Crystal record: YTaB4 (P6/mmm)

YTaB4 was derived from YVB4 (P6/mmm) by replacing V by Ta.

How was it computed?
r2SCAN: meta-GGA DFT (our DFT code), gave the structure
PBEsol: plane-wave DFT (our DFT code), relaxed for itself

Computing times, on virtual CPUs of a shared Intel Xeon server
Method | k-points | One run
r2SCAN (our DFT code) | 15×15×6 | 37 s on 1 CPU
PBEsol (our DFT code) | 15×15×6 | 38 s on 1 CPU
SCAN (VASP) | 15×15×6 | not given
MS1 (VASP) | 15×15×6 | not given
HSE06 (our DFT code) | 12×12×5 | 31 s on 4 CPUs
RPA@r2SCAN (VASP) | n/a | not given
One run is the wall time to compute the 6-atom cell from scratch, at fixed geometry with those k-points, plus any analysis of its bands, orbitals and charges, which differs between methods. The RPA's time for a cell covers about twenty starts of its program, on the primitive cell and several k-meshes, which count as one run.

The plasma energy is the unscreened one, from the bands' slopes on the Fermi surface, which was sampled on a fine grid of its own, and not on the k-mesh. It is not the plasmon's energy, which is shifted by transitions between bands. Among metals that have been measured, Drude fits to optical data mostly come within 10% of such values for simple and noble metals. They are up to about 40% lower for transition metals and their compounds, and lower still for strongly correlated ones. The mean over directions is a root mean square. Spin-orbit coupling can matter with Ta: in tests on metals with 5d elements, it lowered the plasma energy by 5% typically and 17% at most. The resistivity is only the part that phonons cause in a perfect, ordered crystal, by the Boltzmann equation with harmonic phonons and no thermal expansion. ABINIT's is scaled to our DFT code's PBEsol plasma energy. In tests, half of 74 compounds measured 1.1 to 2 times r2SCAN's value, or 1.2 to 2.1 times PBEsol's, in part from their defects. A quarter measured more, carbides often several times as much, and a few about a third less than was computed. Spin-orbit coupling is left out, and can matter with Ta: in tests with Ta, W, Re, Ir and Pt, leaving it out put the resistivity 4 to 36% low. The mean over directions is the inverse of the mean conductivity, and is near a polycrystal's value.

What does the calculation predict?
Formation energy (eV/atom): r2SCAN gives −0.793, PBEsol gives −0.811
Volume per atom (Å³): r2SCAN gives 10.33, PBEsol gives 10.15
Resistivity from phonons at 300 K (mean over directions), in μΩ cm: r2SCAN gives 8.23, PBEsol gives 7.64
Drude plasma energy (mean over directions), in eV: r2SCAN gives 4.67, PBEsol gives 4.54

It has no band gap in r2SCAN, and the states at the Fermi level are mainly Ta d, Y d and B p. It has none in HSE06 either.

What is known of its stability?
At 0 K, r2SCAN finds no imaginary vibration in a supercell of 300 atoms. The RPA's numerical error is about 5 meV per atom in a crystal with a clear gap and 15 in one without, or at times three times that, so it doesn't resolve smaller differences. In RPA@r2SCAN (VASP), at the r2SCAN geometry, this crystal's formation energy from the elements is −0.781 eV/atom.

Where are the atoms?
The crystal is hexagonal (P6/mmm). Its primitive cell in fractional coordinates:
a, b, c = 3.138, 3.138, 7.264 Å; α, β, γ = 90°, 90°, 120°
B 0.3333 0.6667 0.2729
B 0.6667 0.3333 0.7271
B 0.6667 0.3333 0.2729
B 0.3333 0.6667 0.7271
Ta 0 0 0.5
Y 0 0 0